Relaxed structures: Ti3W3Al2C4

The amount of Fe in Ti3W3Al2C4 was varied, by putting it in place of one Al atom in cells of 36 and 24 atoms. In each cell the atoms and the lattice relaxed.

Ti3W3Al2C4 (P-3m1), relaxed in PBE (GPAW):
{"group": "P-3m1", "cell": {"a": 3.027, "c": 18.749}, "sites": [["Al", "2c", 0, 0, 0.2501], ["C", "2d", "1/3", "2/3", 0.5696], ["C", "2d", "1/3", "2/3", 0.9316], ["Ti", "1a", 0, 0, 0], ["Ti", "2d", "1/3", "2/3", 0.3704], ["W", "1b", 0, 0, 0.5], ["W", "2d", "1/3", "2/3", 0.1337]]}

Fe substituting for Al in Ti3W3Al2C4 (P-3m1), 16.7% Fe, spin-polarized, relaxed in PBE (GPAW):
{"group": "P31m", "cell": {"a": 5.24, "c": 18.722}, "sites": [["Al", "1a", 0, 0, 0.2502], ["Al", "2b", "1/3", "2/3", 0.2503], ["Al", "2b", "1/3", "2/3", 0.7492], ["C", "3c", 0, 0.333, 0.4307], ["C", "3c", 0, 0.3331, 0.0681], ["C", "3c", 0, 0.6652, 0.5703], ["C", "3c", 0, 0.6654, 0.9307], ["Fe", "1a", 0, 0, 0.751], ["Ti", "1a", 0, 0, 0.9994], ["Ti", "2b", "1/3", "2/3", 0.9993], ["Ti", "3c", 0, 0.3314, 0.6301], ["Ti", "3c", 0, 0.6668, 0.371], ["W", "1a", 0, 0, 0.5009], ["W", "2b", "1/3", "2/3", 0.5002], ["W", "3c", 0, 0.3295, 0.8656], ["W", "3c", 0, 0.6664, 0.1335]]}

Fe substituting for Al in Ti3W3Al2C4 (P-3m1), 16.7% Fe, spin-polarized, relaxed in r2SCAN (VASP):
{"group": "P31m", "cell": {"a": 5.224, "c": 18.685}, "sites": [["Al", "1a", 0, 0, 0.2499], ["Al", "2b", "1/3", "2/3", 0.25], ["Al", "2b", "1/3", "2/3", 0.7493], ["C", "3c", 0, 0.333, 0.4303], ["C", "3c", 0, 0.3332, 0.0683], ["C", "3c", 0, 0.6654, 0.5702], ["C", "3c", 0, 0.666, 0.9311], ["Fe", "1a", 0, 0, 0.7521], ["Ti", "1a", 0, 0, 0.9996], ["Ti", "2b", "1/3", "2/3", 0.9995], ["Ti", "3c", 0, 0.3319, 0.63], ["Ti", "3c", 0, 0.6668, 0.3705], ["W", "1a", 0, 0, 0.5006], ["W", "2b", "1/3", "2/3", 0.5], ["W", "3c", 0, 0.3308, 0.8655], ["W", "3c", 0, 0.6665, 0.134]]}

Fe substituting for Al in Ti3W3Al2C4 (P-3m1), 25% Fe, spin-polarized, relaxed in PBE (GPAW):
24
Lattice="3.0232 0 0 -1.5116 2.6182 0 0 0 37.1289" pbc="T T T"
Ti 0 0 0.148
C 1.512 0.873 1.44
W 0 1.745 2.667
Fe 0 0 4.652
Ti 0 1.745 6.643
C 1.512 0.873 7.836
W 0 0 9.144
C 0 1.745 10.442
Ti 1.512 0.873 11.552
Al 0 0 13.823
W 1.512 0.873 16.004
C 0 1.745 17.232
Ti 0 0 18.516
C 1.512 0.873 19.798
W 0 1.745 21.025
Al 0 0 23.209
Ti 0 1.745 25.467
C 1.512 0.873 26.593
W 0 0 27.899
C 0 1.745 29.204
Ti 1.512 0.873 30.33
Al 0 0 32.589
W 1.512 0.873 34.775
C 0 1.745 35.993

Fe substituting for Al in Ti3W3Al2C4 (P-3m1), 25% Fe, spin-polarized, relaxed in r2SCAN (VASP):
24
Lattice="3.0152 0 0 -1.5076 2.6113 0 0 0 37.1721" pbc="T T T"
Ti 0 0 0.089
C 1.508 0.87 1.378
W 0 1.741 2.606
Fe 0 0 4.639
Ti 0 1.741 6.737
C 1.508 0.87 7.906
W 0 0 9.211
C 0 1.741 10.514
Ti 1.508 0.87 11.622
Al 0 0 13.885
W 1.508 0.87 16.048
C 0 1.741 17.277
Ti 0 0 18.558
C 1.508 0.87 19.837
W 0 1.741 21.066
Al 0 0 23.23
Ti 0 1.741 25.48
C 1.508 0.87 26.605
W 0 0 27.91
C 0 1.741 29.215
Ti 1.508 0.87 30.34
Al 0 0 32.591
W 1.508 0.87 34.755
C 0 1.741 35.982
